Relaxed structures: In6P3As2Sb

One point defect at a time was put into In6P3As2Sb: In vacancy (site 2 of 3); In vacancy (site 3 of 3). The perfect cell has 24 atoms. Its lattice was held, and the atoms relaxed.

A neutral In vacancy (site 2 of 3) in In6P3As2Sb (P-4m2), 24-atom cell, relaxed in PBEsol (VASP):
23
Lattice="-4.2841 4.2841 0 -4.2841 -4.2841 0 4.2841 0 18.1566" pbc="T T T"
P -4.295 -0.014 0.056
P -4.28 4.27 0.056
In -2.145 -0.086 1.516
In -6.429 -0.046 1.535
As -2.145 -2.219 3.121
As -2.145 2.049 3.056
In -4.333 -2.328 4.671
In -4.242 1.956 4.671
P -4.471 -0.185 6.167
P 0.18 -0.185 6.167
In -2.145 -0.7 6.903
Sb -2.145 3.169 8.556
Sb -2.145 -2.557 9.12
In 0.209 -1.948 10.67
In -0.215 2.336 10.67
P -4.224 0.17 12.149
P -0.067 0.17 12.149
In 2.139 0.131 13.56
In -2.145 0.061 13.676
As -2.145 -2.092 15.207
As -2.145 2.246 15.157
In 0.01 -2.141 16.75
In -0.017 2.143 16.75

A neutral In vacancy (site 3 of 3) in In6P3As2Sb (P-4m2), 24-atom cell, spin-polarized, relaxed in PBEsol (VASP):
23
Lattice="-4.2841 4.2841 0 -4.2841 -4.2841 0 4.2841 0 18.1566" pbc="T T T"
P -4.284 0.027 0.138
P 0 -0.027 0.138
In -6.426 0 1.641
In -2.142 0 1.641
As -2.368 -2.142 3.202
As -1.916 2.142 3.202
In -4.284 2.142 4.424
P -4.284 -0.125 5.631
P 0 0.125 5.631
In -6.426 0 7.015
In -2.142 0 7.015
Sb -2.112 -2.142 8.929
Sb -2.172 2.142 8.929
In 0 2.142 10.747
In 0 -2.142 10.804
P -4.284 -0.013 12.232
P 0 0.013 12.232
In -2.142 0 13.721
In 2.142 0 13.721
As -2.128 -2.142 15.27
As -2.156 2.142 15.27
In 0 2.142 16.831
In 0 -2.142 16.886
